Orthorhombic InB2N2P from first principles

InB2N2P was modelled from AlB2N2P (Cm; itself made from BN by substitution) by replacing Al by In.

Structure relaxed by PBEsol in a DFT program. Relaxed separately: the machine-learned potential PET-OMAD-S.

Computing times, on virtual CPUs of a shared Intel Xeon (Granite Rapids) server
Method | k-points | One run
PBEsol | 14×14×14 | 2.6 min on 2 CPUs
r2SCAN | 14×14×14 | 3.9 min on 1 CPU
PET-OMAD-S | n/a | under 1 s on 1 CPU
One run is the wall time to compute the 6-atom cell from scratch, at fixed geometry with those k-points, plus any analysis of its bands, orbitals and charges, which differs between methods.

The cell's proportions changed by 24% as it relaxed. A machine-learned potential finds that this structure, once disturbed, distorts and gains at least 103 meV per atom. The density of states is a broadened average over interpolated bands, and can be 20% or more from the value at the Fermi level itself. The formation energy's elemental references include orthorhombic P.

The crystal is orthorhombic (Imm2). Its primitive cell in extended XYZ format, in Å:
6
Lattice="0 2.5623 0 -1.2527 0 5.0829 7.7685 -1.2812 -0.7813" pbc="T T T"
B 4.299 0 2.264
B 2.185 1.281 1.743
N 3.638 1.281 2.101
N 1.545 0 1.585
In 7.249 1.281 0.295
P 6.207 0 2.734

At 0 K, PET-OMAD-S finds it unstable against strain.

Method | Formation energy (eV/atom) | Volume per atom (Å³) | Density of states at E_F (states/eV per atom)
PBEsol | −0.497 | 16.45 | 0.08
PET-OMAD-S | −0.505 | 16.37 | n/a

It has no band gap in PBEsol, and the states at the Fermi level are mainly P p and In p.